Relaxed structures: KNi2Se2

One point defect at a time was put into KNi2Se2: K vacancy; Ni vacancy; Ni-on-Se antisite. The perfect cell has 25 atoms. Its lattice was held, and the atoms relaxed.

A neutral K vacancy in KNi2Se2 (I4/mmm), 25-atom cell, relaxed in PBEsol (VASP):
{"group": "I4/m", "cell": {"a": 8.676, "c": 12.784}, "sites": [["K", "8h", 0.11, 0.6954, 0.5], ["Ni", "4d", 0, 0.5, 0.25], ["Ni", "16i", 0.1005, 0.2001, 0.2513], ["Se", "4e", 0, 0, 0.3551], ["Se", "16i", 0.0988, 0.7013, 0.1478]]}

A neutral Ni vacancy in KNi2Se2 (I4/mmm), 25-atom cell, relaxed in PBEsol (VASP):
{"group": "I-4", "cell": {"a": 8.676, "c": 12.784}, "sites": [["K", "2b", 0, 0, 0.5], ["K", "8g", 0.1013, 0.6983, 0.999], ["Ni", "2c", 0, 0.5, 0.25], ["Ni", "8g", 0.0997, 0.1975, 0.253], ["Ni", "8g", 0.1003, 0.2021, 0.7508], ["Se", "4e", 0, 0, 0.1487], ["Se", "8g", 0.0989, 0.6987, 0.6478], ["Se", "8g", 0.1029, 0.6986, 0.3514]]}
